Computed properties of Cs2TeBrF6 (Fm-3m)

Cs2TeBrF6 was modelled from Cs2SeBrF6 (Fm-3m; itself made from Cs2SeClF6 by substitution) by replacing Se by Te.

r2SCAN: meta-GGA DFT (VASP), gave the structure
PBEsol: plane-wave DFT (Quantum ESPRESSO), relaxed for itself
PET-MAD-S 1.6: machine-learned potential, relaxed for itself

Computing times, on virtual CPUs of a shared AMD EPYC server
Method | k-points | One run
r2SCAN (VASP) | 6×6×6 | not given
r2SCAN (GPAW) | 6×6×6 | 3.7 min on 4 CPUs
PBEsol (Quantum ESPRESSO) | 6×6×6 | not given
r2SCAN+D4 (VASP) | 6×6×6 | not given
PET-MAD-S 1.6 | n/a | under 1 s on 1 CPU
One run is the wall time to compute the 10-atom cell from scratch, at fixed geometry with those k-points, plus any analysis of its bands, orbitals and charges, which differs between methods.

A machine-learned potential finds that this structure, once disturbed, distorts and gains at least 101 meV per atom. The formation energy's elemental references include the Br2 molecule. The density of states is a broadened average over interpolated bands, and can be 20% or more from the value at the Fermi level itself.

The crystal is cubic (Fm-3m). Its primitive cell in extended XYZ format, in Å:
10
Lattice="0 4.9782 4.9782 4.9782 0 4.9782 4.9782 4.9782 0" pbc="T T T"
F 7.951 4.978 4.978
F 4.978 2.005 4.978
F 4.978 7.951 4.978
F 4.978 4.978 7.951
F 4.978 4.978 2.005
F 2.005 4.978 4.978
Te 0 0 0
Br 4.978 4.978 4.978
Cs 2.489 2.489 2.489
Cs 7.467 7.467 7.467

At 0 K, PET-MAD-S 1.6 finds it unstable, with imaginary vibration at the zone centre (down to 73i cm⁻¹).

Property | Method and value
Formation energy (eV/atom) | r2SCAN gives −2.257, PBEsol gives −2.057, PET-MAD-S 1.6 gives −2.247
Volume per atom (Å³) | r2SCAN gives 24.67, PBEsol gives 24.52, PET-MAD-S 1.6 gives 25.05
Density of states at E_F (states/eV per atom) | r2SCAN gives 0.41, PBEsol gives 0.40

It has no band gap in r2SCAN, and the states at the Fermi level are mainly F p and Br p.